Relaxed structures: Nb3VSe4Te4

Biaxial strain was applied to Nb3VSe4Te4 in the (10-10) plane. Positive strain is tensile. Indices refer to the conventional cell of the ordered crystal (P3m1). The atoms and the rest of the lattice relaxed, so that the only stress is the imposed one.

Nb3VSe4Te4 (P3m1), +1% biaxial strain in the (10-10) plane, spin-polarized, relaxed in PBE+D3(BJ) (GPAW):
{"group": "Cm", "cell": {"a": 6.018, "b": 3.53, "c": 25.516, "beta": 90.01}, "sites": [["Nb", "2a", 0.0002, 0, 0.7587], ["Nb", "2a", 0.3384, 0, 0.504], ["Nb", "2a", 0.4953, 0.5, 0.996], ["Se", "2a", 0.1657, 0.5, 0.6938], ["Se", "2a", 0.1657, 0.5, 0.823], ["Se", "2a", 0.3298, 0, 0.0605], ["Se", "2a", 0.3298, 0, 0.9313], ["Te", "2a", 0.0034, 0, 0.5785], ["Te", "2a", 0.0034, 0, 0.43], ["Te", "2a", 0.1666, 0.5, 0.1731], ["Te", "2a", 0.1667, 0.5, 0.31], ["V", "2a", 0.0016, 0, 0.2412]]}

Nb3VSe4Te4 (P3m1), +2% biaxial strain in the (10-10) plane, spin-polarized, relaxed in PBE+D3(BJ) (GPAW):
{"group": "Cm", "cell": {"a": 5.981, "b": 3.565, "c": 25.769, "beta": 90.02}, "sites": [["Nb", "2a", 0.0107, 0, 0.0041], ["Nb", "2a", 0.1556, 0.5, 0.4959], ["Nb", "2a", 0.4987, 0.5, 0.2414], ["Se", "2a", 0.175, 0.5, 0.9401], ["Se", "2a", 0.175, 0.5, 0.0681], ["Se", "2a", 0.3344, 0, 0.1777], ["Se", "2a", 0.3344, 0, 0.3056], ["Te", "2a", 0.3336, 0, 0.6906], ["Te", "2a", 0.3338, 0, 0.8263], ["Te", "2a", 0.4924, 0.5, 0.422], ["Te", "2a", 0.4925, 0.5, 0.5694], ["V", "2a", 0.4972, 0.5, 0.7587]]}

Nb3VSe4Te4 (P3m1), +3% biaxial strain in the (10-10) plane, spin-polarized, relaxed in PBE+D3(BJ) (GPAW):
{"group": "Cm", "cell": {"a": 5.945, "b": 3.6, "c": 26.021, "beta": 90.03}, "sites": [["Nb", "2a", 0.0171, 0, 0.0042], ["Nb", "2a", 0.1489, 0.5, 0.4958], ["Nb", "2a", 0.4984, 0.5, 0.2415], ["Se", "2a", 0.1801, 0.5, 0.9409], ["Se", "2a", 0.1803, 0.5, 0.0676], ["Se", "2a", 0.3353, 0, 0.1783], ["Se", "2a", 0.3353, 0, 0.305], ["Te", "2a", 0.3334, 0, 0.6911], ["Te", "2a", 0.3338, 0, 0.8258], ["Te", "2a", 0.4875, 0.5, 0.4225], ["Te", "2a", 0.4878, 0.5, 0.5686], ["V", "2a", 0.4953, 0.5, 0.7587]]}
